Relaxed structures: LiPd2Cu

In LiPd2Cu, one Pd atom in 16 was replaced by Fe or In. All runs used one cell of 32 atoms, in which the atoms and the lattice relaxed.

Fe substituting for Pd in LiPd2Cu (Fm-3m), 1 in 16, spin-polarized, relaxed in PBE (VASP):
{"group": "F-43m", "cell": {"a": 12.0}, "sites": [["Cu", "16e", 0.1236, 0.1236, 0.1236], ["Cu", "16e", 0.1246, 0.1246, 0.6246], ["Fe", "4a", 0, 0, 0], ["Li", "16e", 0.1245, 0.1245, 0.3755], ["Li", "16e", 0.1286, 0.1286, 0.8714], ["Pd", "4b", 0, 0, 0.5], ["Pd", "4c", 0.25, 0.25, 0.25], ["Pd", "4d", 0.25, 0.25, 0.75], ["Pd", "24f", 0, 0, 0.2453], ["Pd", "24g", 0.0011, 0.25, 0.25]]}

In substituting for Pd in LiPd2Cu (Fm-3m), 1 in 16, relaxed in PBE (VASP):
{"group": "F-43m", "cell": {"a": 12.068}, "sites": [["Cu", "16e", 0.1245, 0.1245, 0.6245], ["Cu", "16e", 0.1275, 0.1275, 0.1275], ["In", "4a", 0, 0, 0], ["Li", "16e", 0.1244, 0.1244, 0.3756], ["Li", "16e", 0.1312, 0.1312, 0.8688], ["Pd", "4b", 0, 0, 0.5], ["Pd", "4c", 0.25, 0.25, 0.25], ["Pd", "4d", 0.25, 0.25, 0.75], ["Pd", "24f", 0, 0, 0.2468], ["Pd", "24g", 0.0001, 0.25, 0.25]]}
